Computed properties of HfV2W3 (Cmmm)

This crystal was built from TaV2W3 (Cmmm; itself made from VW by substitution) by replacing Ta by Hf.

How was it computed?
We optimised the atoms and lattice with plane-wave LDA in VASP, keeping the symmetry. For comparison we relaxed it with the machine-learned potential SevenNet-l3i5.

Computing times, on virtual CPUs of a shared server
Method | k-points | One run
LDA (VASP) | 14×14×3 | not given
r2SCAN (GPAW) | 14×14×3 | 3.5 min on 8 CPUs
SevenNet-l3i5 | n/a | under 1 s on 1 CPU
One run is the wall time to compute the 6-atom cell from scratch, at fixed geometry with those k-points, plus any analysis of its bands, orbitals and charges, which differs between methods.

The density of states is a broadened average over interpolated bands, and can be 20% or more from the value at the Fermi level itself.

Where are the atoms?
data_HfV2W3
_symmetry_space_group_name_H-M 'Cmmm'
_symmetry_Int_Tables_number 65
_cell_length_a 3.091
_cell_length_b 4.515
_cell_length_c 13.004
_cell_angle_alpha 90
_cell_angle_beta 90
_cell_angle_gamma 90
loop_
_atom_site_label
_atom_site_fract_x
_atom_site_fract_y
_atom_site_fract_z
V1 0 0 0.3414
Hf1 0 0 0
W1 0 0.5 0.5
W2 0 0.5 0.1847

What is known of its stability?
At 0 K, SevenNet-l3i5 finds it unstable, with imaginary vibration in a supercell of 24 atoms (down to 43i cm⁻¹).

What does the calculation predict?
Formation energy (eV/atom): LDA gives 0.017, SevenNet-l3i5 gives −0.014
Volume per atom (Å³): LDA gives 15.12, SevenNet-l3i5 gives 16.23
Bulk modulus (GPa): SevenNet-l3i5 gives 227
Density of states at E_F (states/eV per atom): LDA gives 0.94

It has no band gap in LDA, and the states at the Fermi level are mainly V d and W d.